Computed properties of MnFeZrGa2 (I-4m2)

MnFeZrGa2 was modelled from MnFeZrSi2 (I-4m2) by replacing Si by Ga.

How was it computed?
VASP relaxed the cell in PBEsol, with PBE PAW potentials (Mn_pv, Fe, Ga_d, Zr_sv), a 500 eV cutoff, Gaussian smearing of 0.1 eV. A copy was also relaxed with the machine-learned potential SevenNet-l3i5.

Computing times, on virtual CPUs of a shared Intel Xeon server
Method | k-points | One run
PBEsol (VASP) | 11×11×11 | not given
SCAN (VASP) | 11×11×11 | not given
SevenNet-l3i5 | n/a | under 1 s on 1 CPU
PBEsol+DMFT (w2dynamics) | 10×10×10 | 6.8 min on 8 CPUs
One run is the wall time to compute the 5-atom cell from scratch, at fixed geometry with those k-points, plus any analysis of its bands, orbitals and charges, which differs between methods. DMFT's k-points and times are for primitive cells, which can have fewer atoms, and one run covers its bands and all the iterations of its loop.

The formation energy's elemental references include antiferromagnetic fcc Mn. The anisotropy is the energy with the spins across an axis, as a mean over such directions, less that with them along it. Here that axis is the crystal's main axis of symmetry. It is the spin-orbit part alone, with no dipolar or shape energy, for a perfectly ordered crystal at 0 K, from the magnetic force theorem on a finer k-mesh than the one listed (in the first method, 18×18×18). In tests on 17 metals, PBEsol gave the measured sign for 16, but came within a factor of two for only 10. The spins were started parallel, and another order may lie lower.

Where are the atoms?
The crystal is tetragonal (I-4m2). Its primitive cell in POSCAR format:
MnFeZrGa2
1.0
0 -3.6838 0
-3.6838 0 0
1.8419 -1.8419 -5.5075
Ga Mn Fe Zr
2 1 1 1
Direct
0.3908 0.6092 0.2185
0.6092 0.3908 0.7815
0.25 0.25 0.5
0.75 0.75 0.5
0 0 0

What does the calculation predict?
Property | Method and value
Formation energy (eV/atom) | PBEsol gives −0.283, SevenNet-l3i5 gives −0.277
Spin moment per atom (μB) | PBEsol gives 0.80
Volume per atom (Å³) | PBEsol gives 14.95, SevenNet-l3i5 gives 15.53
Magnetocrystalline anisotropy (positive for an easy axis), in meV/atom | PBEsol gives 0.175

It has no band gap in PBEsol, and the states at the Fermi level are mainly Fe d, Mn d and Zr d. Dynamical mean-field theory (PBEsol+DMFT in w2dynamics; U = 6.6 eV and J = 0.82 eV on Fe d; U = 6 eV and J = 0.76 eV on Mn d) describes the paramagnet at 600 K. Such results depend on U and J. The paramagnet is a bad metal, in which d electrons of Mn scatter too strongly to form quasiparticles, so it has no mass enhancement. It has unscreened d moments of up to 2.8 μB.

What is known of its stability?
At 0 K, SevenNet-l3i5 finds almost no stiffness against one strain.